Computed properties of PtAuZn2Ge2 (R3m)

The starting structure is that of PtIn2 (Fm-3m), with In replaced by equal parts of Zn and Ge and half of the Pt replaced by Au in one ordered arrangement.

Method
Structure relaxed by PBEsol in the program VASP. Relaxed separately: the machine-learned potential PET-OMat-S.

Computing times, on virtual CPUs of a shared server
Method | k-points | One run
PBEsol (VASP) | 10×10×10 | 3.3 min on 1 CPU
r2SCAN (VASP) | 10×10×10 | 4.2 min on 4 CPUs
PET-OMat-S | n/a | under 1 s on 1 CPU
One run is the wall time to compute the 6-atom cell from scratch, at fixed geometry with those k-points, plus any analysis of its bands, orbitals and charges, which differs between methods.

The density of states is a broadened average over interpolated bands, and can be 20% or more from the value at the Fermi level itself.

Structure
{"space_group": "R3m (No. 160, hexagonal axes)", "abc_angstrom": [4.218, 4.218, 20.931], "angles": [90, 90, 120], "sites": [["Zn", "3a", 0, 0, 0.6263], ["Zn", "3a", 0, 0, 0.1221], ["Ge", "3a", 0, 0, 0.8798], ["Ge", "3a", 0, 0, 0.3716], ["Pt", "3a", 0, 0, 0.0004], ["Au", "3a", 0, 0, 0.4997]]}

Properties
Formation energy (eV/atom): PBEsol gives −0.235, PET-OMat-S gives −0.250
Volume per atom (Å³): PBEsol gives 17.92, PET-OMat-S gives 18.78
Bulk modulus (GPa): PET-OMat-S gives 93
Density of states at E_F (states/eV per atom): PBEsol gives 0.35

It has no band gap in PBEsol.

Stability
At 0 K, PET-OMat-S finds no imaginary vibration in a supercell of 24 atoms.